Relaxed structures: CoPt2

Films of CoPt2 with (110) faces were cut to different thicknesses. Each has the bulk's composition, and bare surfaces. Indices refer to the conventional cell of the ordered crystal (I4/mmm). On the cubic axes of the simpler crystal in which Co and Pt aren't told apart, (110) is of the type {100}. The in-plane lattice was held at the bulk's, and all atoms relaxed.

The (110) surface of CoPt2 (I4/mmm), 3.8 Å film, spin-polarized, relaxed in r2SCAN:
6
Lattice="3.8312 0 0 -1.9156 5.7306 0 0 0 14.9107" pbc="T T F"
Pt 0 1.81 6.529
Pt 1.916 3.92 6.529
Co 1.916 0 6.589
Co 0 0 8.321
Pt 1.916 1.81 8.382
Pt 0 3.92 8.382

The (110) surface of CoPt2 (I4/mmm), 3.8 Å film, spin-polarized, relaxed in PBEsol:
6
Lattice="3.8087 0 0 -1.9044 5.649 0 0 0 14.9107" pbc="T T F"
Pt 0 1.813 6.518
Pt 1.904 3.836 6.518
Co 1.904 0 6.681
Co 0 0 8.229
Pt 1.904 1.813 8.392
Pt 0 3.836 8.392

The (110) surface of CoPt2 (I4/mmm), 5.7 Å film, spin-polarized, relaxed in r2SCAN:
9
Lattice="3.8312 0 0 -1.9156 5.7306 0 0 0 16.8214" pbc="T T F"
Pt 0 1.819 6.52
Pt 1.916 3.911 6.52
Co 1.916 0 6.57
Co 0 0 8.411
Pt 1.916 1.792 8.411
Pt 0 3.938 8.411
Co 1.916 0 10.252
Pt 0 1.819 10.301
Pt 1.916 3.911 10.301

The (110) surface of CoPt2 (I4/mmm), 5.7 Å film, spin-polarized, relaxed in PBEsol:
9
Lattice="3.8087 0 0 -1.9044 5.649 0 0 0 16.8214" pbc="T T F"
Pt 0 1.784 6.528
Pt 1.904 3.865 6.528
Co 1.904 0 6.639
Co 0 0 8.411
Pt 1.904 1.789 8.411
Pt 0 3.86 8.411
Co 1.904 0 10.183
Pt 0 1.784 10.293
Pt 1.904 3.865 10.293

The (110) surface of CoPt2 (I4/mmm), 7.6 Å film, spin-polarized, relaxed in r2SCAN:
12
Lattice="3.8312 0 0 -1.9156 5.7306 0 0 0 18.7321" pbc="T T F"
Pt 0 1.814 6.517
Pt 1.916 3.917 6.517
Co 1.916 0 6.572
Co 0 0 8.393
Pt 1.916 1.801 8.408
Pt 0 3.929 8.408
Co 1.916 0 10.339
Pt 0 1.801 10.324
Pt 1.916 3.929 10.324
Co 0 0 12.16
Pt 1.916 1.814 12.215
Pt 0 3.917 12.215

The (110) surface of CoPt2 (I4/mmm), 7.6 Å film, spin-polarized, relaxed in PBEsol:
12
Lattice="3.8087 0 0 -1.9044 5.649 0 0 0 18.7321" pbc="T T F"
Pt 0 1.807 6.536
Pt 1.904 3.842 6.536
Co 1.904 0 6.643
Co 0 0 8.332
Pt 1.904 1.769 8.422
Pt 0 3.88 8.422
Pt 0 1.769 10.31
Pt 1.904 3.88 10.31
Co 1.904 0 10.401
Co 0 0 12.089
Pt 1.904 1.807 12.196
Pt 0 3.842 12.196

The (110) surface of CoPt2 (I4/mmm), 9.6 Å film, spin-polarized, relaxed in r2SCAN:
15
Lattice="3.8312 0 0 -1.9156 5.7306 0 0 0 20.6428" pbc="T T F"
Pt 0 1.803 6.513
Pt 1.916 3.927 6.513
Co 1.916 0 6.578
Co 0 0 8.405
Pt 1.916 1.81 8.408
Pt 0 3.92 8.408
Co 1.916 0 10.321
Pt 0 1.784 10.321
Pt 1.916 3.946 10.321
Co 0 0 12.238
Pt 1.916 1.81 12.235
Pt 0 3.92 12.235
Co 1.916 0 14.065
Pt 0 1.803 14.13
Pt 1.916 3.927 14.13

The (110) surface of CoPt2 (I4/mmm), 9.6 Å film, spin-polarized, relaxed in PBEsol:
15
Lattice="3.8087 0 0 -1.9044 5.649 0 0 0 20.6428" pbc="T T F"
Pt 0 1.791 6.538
Pt 1.904 3.858 6.538
Co 1.904 0 6.66
Co 0 0 8.362
Pt 1.904 1.787 8.429
Pt 0 3.862 8.429
Co 1.904 0 10.321
Pt 0 1.748 10.321
Pt 1.904 3.901 10.321
Pt 1.904 1.787 12.214
Pt 0 3.862 12.214
Co 0 0 12.281
Co 1.904 0 13.983
Pt 0 1.791 14.105
Pt 1.904 3.858 14.105
